Tetragonal Fe2Co3Ag3 from first principles

The starting structure is that of Ni3Fe (Pm-3m), with Ni replaced by equal parts of Co and Ag in one ordered arrangement.

How was it computed?
PBE: plane-wave DFT (VASP), gave the structure
SevenNet-0: machine-learned potential, relaxed for itself

Computing times, on virtual CPUs of a shared server
Method | k-points | One run
PBE (VASP) | 9×9×5 | 3.8 min on 4 CPUs
SevenNet-0 | n/a | under 1 s on 1 CPU
One run is the wall time to compute the 8-atom cell from scratch, at fixed geometry with those k-points, plus any analysis of its bands, orbitals and charges, which differs between methods.

The density of states is a broadened average over interpolated bands, and can be 20% or more from the value at the Fermi level itself. The spins were started parallel, and another order may lie lower. The k-mesh alone can make changes of about 3% in the density of states, so its trend here is hardly resolved.

Where are the atoms?
The crystal is tetragonal, P4mm (No. 99), with a = 3.905 Å, c = 7.296 Å. Its sites are Fe 1a (0, 0, 0.960), 1a (0, 0, 0.561); Co 1b (1/2, 1/2, 0.963), 2c (0, 1/2, 0.766); Ag 2c (0, 1/2, 0.234), 1b (1/2, 1/2, 0.515).

What is known of its stability?
At 0 K, SevenNet-0 finds it unstable, with imaginary vibration at the zone centre (down to 32i cm⁻¹). In PBE it is unstable against its elements.

What does the calculation predict?
Formation energy (eV/atom): PBE gives 0.234, SevenNet-0 gives 0.208
Spin moment per atom (μB): PBE gives 1.33
Volume per atom (Å³): PBE gives 13.91, SevenNet-0 gives 13.59
Density of states at E_F (states/eV per atom): PBE gives 0.80

It has no band gap in PBE, and the states at the Fermi level are mainly Co d and Fe d.